Magnetic moments of Sr3MnNiO6 (C2/c)

The starting structure is that of Sr3CuRhO6 (C2/c), with Cu replaced by Mn, and Rh replaced by Ni.

Method
VASP relaxed the atoms and the lattice in PBE+U, with PBE PAW potentials (O, Mn_pv, Ni_pv, Sr_sv), a 520 eV cutoff, Gaussian smearing of 0.05 eV, U = 3.9 eV on Mn d, U = 6.2 eV on Ni d and 4×4×4 k-points along the computed cell's own vectors. r2SCAN was run once at that geometry, with no U, from the same starting spins. The spins are collinear and spin–orbit coupling is left out, so no moment has an orbital part. An atom's moment is the part within a sphere round it, so the atoms' moments needn't add up to the cell's. In a test, such moments on V to Ni lay typically 0.2 to 0.4 μB from measured ordered moments. In a test, a search of spin orders like the one below ended with antiparallel spins for three in four known antiferromagnets, and with parallel ones for seven in eight ferromagnets.

Computing times, on virtual CPUs of a shared server
Method | k-points | Work | Runs | Total CPU time
PBE+U (VASP) | 4×4×4 | 1 cell of 22 atoms, relaxed | 8 | 25 h
r2SCAN (VASP) | 4×4×4 | 1 cell of 22 atoms, fixed geometry | 1 | 83 min
A total includes any relaxation, mostly from another method's geometry, and further runs for band edges, spin states, other properties or references, whose cells and meshes can differ.

The PBE+U formation energy is against the pure elements, each relaxed by the same method but with no U on Mn or Ni. It includes the fitted corrections of Wang et al. (2021) that the Materials Project uses: −0.687 eV for each O, −1.668 eV for each Mn and −2.541 eV for each Ni. In a test on known compounds, such values lay typically 0.05 eV per atom from measured enthalpies, and over 0.18 in one case of ten. It doesn't show whether the crystal is stable against other compounds.

Structure
The crystal is monoclinic (C2/c). Its 22-atom cell in POSCAR format:
Sr3MnNiO6
1.0
4.5421 -4.8412 -0.0787
4.5421 4.8412 -0.0787
-0.3084 0 6.7517
O Mn Ni Sr
12 2 2 6
Direct
0.7166 0.3979 0.0309
0.6021 0.2834 0.4691
0.2834 0.6021 0.9691
0.3979 0.7166 0.5309
0.9519 0.777 0.0785
0.223 0.0481 0.4215
0.0481 0.223 0.9215
0.777 0.9519 0.5785
0.8917 0.5234 0.7042
0.4766 0.1083 0.7958
0.5234 0.8917 0.2042
0.1083 0.4766 0.2958
0.2832 0.7168 0.25
0.7168 0.2832 0.75
0 0.5 0
0.5 0 0.5
0.8899 0.1101 0.25
0.1101 0.8899 0.75
0.24 0.3822 0.626
0.6178 0.76 0.874
0.76 0.6178 0.374
0.3822 0.24 0.126

Spin moments in μB, in the same order of atoms:
PBE+U: −0.06 −0.06 −0.06 −0.06 −0.07 −0.07 −0.07 −0.07 0.03 0.03 0.03 0.03 3.85 3.85 1.23 1.23 0.00 0.00 0.01 0.01 0.01 0.01
r2SCAN: 0.01 0.01 0.01 0.01 0.00 0.00 0.00 0.00 0.10 0.10 0.10 0.10 3.67 3.67 0.90 0.90 0.00 0.00 0.01 0.01 0.01 0.01

Results
Net spin moment of the 22-atom cell: PBE+U gives 10.00 μB, r2SCAN gives 10.00 μB
Formation energy: PBE+U gives −2.426 eV/atom
Volume: PBE+U gives 13.49 Å³ per atom

In PBE+U the state given has parallel spins, and a gap at the computed k-points. Its spins started with sizes of 5 μB on Mn and 1 μB on Ni. The crystal was first relaxed from a start with parallel spins, and two other patterns of signs were then tried at that geometry. The first state is the one given. The nearest other had antiparallel spins that don't cancel, with a net moment of 8.00 μB for this cell, and lay 3 meV per atom of Mn or Ni above it. So small a difference leaves the true order open. The relaxation kept the symmetry of the atoms and their starting spins. Any distortions of under 0.02 Å were then averaged out.